Relaxed structures: Sn

In pure Sn, a fraction x of the Sn atoms was replaced by C. Every composition used one cell of 8 atoms, and the atoms and the lattice relaxed.

Sn (Fd-3m), relaxed in vdW-DF-cx (VASP):
{"group": "Fd-3m", "origin": 2, "cell": {"a": 6.56}, "sites": [["Sn", "8a", 0.125, 0.125, 0.125]]}

Sn (Fd-3m), relaxed in r2SCAN-L (VASP):
{"group": "Fd-3m", "origin": 2, "cell": {"a": 6.58}, "sites": [["Sn", "8a", 0.125, 0.125, 0.125]]}

Sn7C (P-43m), relaxed in r2SCAN (our DFT code):
{"group": "P-43m", "cell": {"a": 6.196}, "sites": [["C", "1b", 0.5, 0.5, 0.5], ["Sn", "3d", 0, 0, 0.5], ["Sn", "4e", 0.2845, 0.2845, 0.7155]]}

Sn7C (P-43m), relaxed in vdW-DF-cx (VASP):
{"group": "P-43m", "cell": {"a": 6.19}, "sites": [["C", "1b", 0.5, 0.5, 0.5], ["Sn", "3d", 0, 0, 0.5], ["Sn", "4e", 0.2851, 0.2851, 0.7149]]}

Sn7C (P-43m), relaxed in r2SCAN-L (VASP):
{"group": "P-43m", "cell": {"a": 6.224}, "sites": [["C", "1b", 0.5, 0.5, 0.5], ["Sn", "3d", 0, 0, 0.5], ["Sn", "4e", 0.2848, 0.2848, 0.7152]]}

SnC (F-43m), relaxed in r2SCAN (our DFT code):
{"group": "F-43m", "cell": {"a": 5.049}, "sites": [["C", "4c", 0.25, 0.25, 0.25], ["Sn", "4b", 0, 0, 0.5]]}

SnC (F-43m), relaxed in vdW-DF-cx (VASP):
{"group": "F-43m", "cell": {"a": 5.064}, "sites": [["C", "4c", 0.25, 0.25, 0.25], ["Sn", "4b", 0, 0, 0.5]]}

SnC (F-43m), relaxed in r2SCAN-L (VASP):
{"group": "F-43m", "cell": {"a": 5.061}, "sites": [["C", "4c", 0.25, 0.25, 0.25], ["Sn", "4b", 0, 0, 0.5]]}

SnC7 (P-43m), relaxed in r2SCAN (our DFT code):
{"group": "P-43m", "cell": {"a": 4.014}, "sites": [["C", "3c", 0, 0.5, 0.5], ["C", "4e", 0.2795, 0.2795, 0.7205], ["Sn", "1a", 0, 0, 0]]}

SnC7 (P-43m), relaxed in PBEsol (our DFT code):
{"group": "P-43m", "cell": {"a": 3.994}, "sites": [["C", "3c", 0, 0.5, 0.5], ["C", "4e", 0.2807, 0.2807, 0.7193], ["Sn", "1a", 0, 0, 0]]}

SnC7 (P-43m), relaxed in vdW-DF-cx (VASP):
{"group": "P-43m", "cell": {"a": 4.018}, "sites": [["C", "3c", 0, 0.5, 0.5], ["C", "4e", 0.2809, 0.2809, 0.7191], ["Sn", "1a", 0, 0, 0]]}

SnC7 (P-43m), relaxed in r2SCAN-L (VASP):
{"group": "P-43m", "cell": {"a": 4.026}, "sites": [["C", "3c", 0, 0.5, 0.5], ["C", "4e", 0.2793, 0.2793, 0.7207], ["Sn", "1a", 0, 0, 0]]}

C (Fd-3m), relaxed in r2SCAN (our DFT code):
{"group": "Fd-3m", "origin": 2, "cell": {"a": 3.56}, "sites": [["C", "8a", 0.125, 0.125, 0.125]]}

C (Fd-3m), relaxed in vdW-DF-cx (VASP):
{"group": "Fd-3m", "origin": 2, "cell": {"a": 3.568}, "sites": [["C", "8a", 0.125, 0.125, 0.125]]}

C (Fd-3m), relaxed in r2SCAN-L (VASP):
{"group": "Fd-3m", "origin": 2, "cell": {"a": 3.57}, "sites": [["C", "8a", 0.125, 0.125, 0.125]]}
